Relaxed structures: In3GaTe2Se2

In In3GaTe2Se2, one Se atom in 8 (next to 3 Ga) was replaced by Cl or Sb. All runs used one cell of 32 atoms, in which the atoms and the lattice relaxed.

In3GaTe2Se2 (P3m1), relaxed in PBE+D3(BJ):
{"group": "P3m1", "cell": {"a": 4.118, "c": 17.001}, "sites": [["Ga", "1c", "2/3", "1/3", 0.6578], ["In", "1a", 0, 0, 0.1798], ["In", "1a", 0, 0, 0.3437], ["In", "1c", "2/3", "1/3", 0.8121], ["Se", "1a", 0, 0, 0.5986], ["Se", "1c", "2/3", "1/3", 0.4164], ["Te", "1a", 0, 0, 0.9006], ["Te", "1c", "2/3", "1/3", 0.091]]}

Cl substituting for Se (next to 3 Ga) in In3GaTe2Se2 (P3m1), 1 in 8, spin-polarized, relaxed in PBE+D3(BJ):
{"group": "P3m1", "cell": {"a": 8.286, "c": 16.9}, "sites": [["Cl", "1a", 0, 0, 0.3868], ["Ga", "1b", "1/3", "2/3", 0.3458], ["Ga", "3d", 0.3607, 0.1803, 0.3425], ["In", "1a", 0, 0, 0.6563], ["In", "1a", 0, 0, 0.8212], ["In", "1b", "1/3", "2/3", 0.1899], ["In", "3d", 0.3344, 0.1672, 0.1863], ["In", "3d", 0.5, 0, 0.8205], ["In", "3d", 0.5001, 0.0003, 0.655], ["Se", "1b", "1/3", "2/3", 0.5825], ["Se", "3d", 0.0006, 0.5003, 0.4076], ["Se", "3d", 0.3316, 0.1658, 0.5826], ["Te", "1a", 0, 0, 0.0995], ["Te", "1b", "1/3", "2/3", 0.9095], ["Te", "3d", 0.0035, 0.5017, 0.0987], ["Te", "3d", 0.3335, 0.1668, 0.9096]]}

Sb substituting for Se (next to 3 Ga) in In3GaTe2Se2 (P3m1), 1 in 8, spin-polarized, relaxed in PBE+D3(BJ):
{"group": "P3m1", "cell": {"a": 8.282, "c": 16.902}, "sites": [["Ga", "1b", "1/3", "2/3", 0.3391], ["Ga", "3d", 0.3307, 0.1653, 0.3436], ["In", "1a", 0, 0, 0.6575], ["In", "1a", 0, 0, 0.8222], ["In", "1b", "1/3", "2/3", 0.1833], ["In", "3d", 0.0004, 0.5002, 0.6558], ["In", "3d", 0.3364, 0.1682, 0.1875], ["In", "3d", 0.5, 0, 0.8211], ["Sb", "1a", 0, 0, 0.4158], ["Se", "1b", "1/3", "2/3", 0.5832], ["Se", "3d", 0.3323, 0.1661, 0.5844], ["Se", "3d", 0.5006, 0.0013, 0.3973], ["Te", "1a", 0, 0, 0.1005], ["Te", "1b", "1/3", "2/3", 0.9096], ["Te", "3d", 0.334, 0.167, 0.9098], ["Te", "3d", 0.5008, 0.0016, 0.0967]]}
